Relaxed structures: MgB2F8

In MgB2F8, every F atom was replaced by H or Cl. Each began in the structure of MgB2F8, and the atoms and the lattice relaxed within its symmetry.

MgB2H8 (P-3m1), unstable to distortion according to a learned potential, relaxed in PBE+D3(BJ) (Quantum ESPRESSO) (doubtful):
{"group": "P-3m1", "cell": {"a": 4.536, "c": 5.667}, "sites": [["B", "2d", "1/3", "2/3", 0.7225], ["H", "2d", "1/3", "2/3", 0.5115], ["H", "6i", 0.1859, 0.3718, 0.7934], ["Mg", "1a", 0, 0, 0]]}
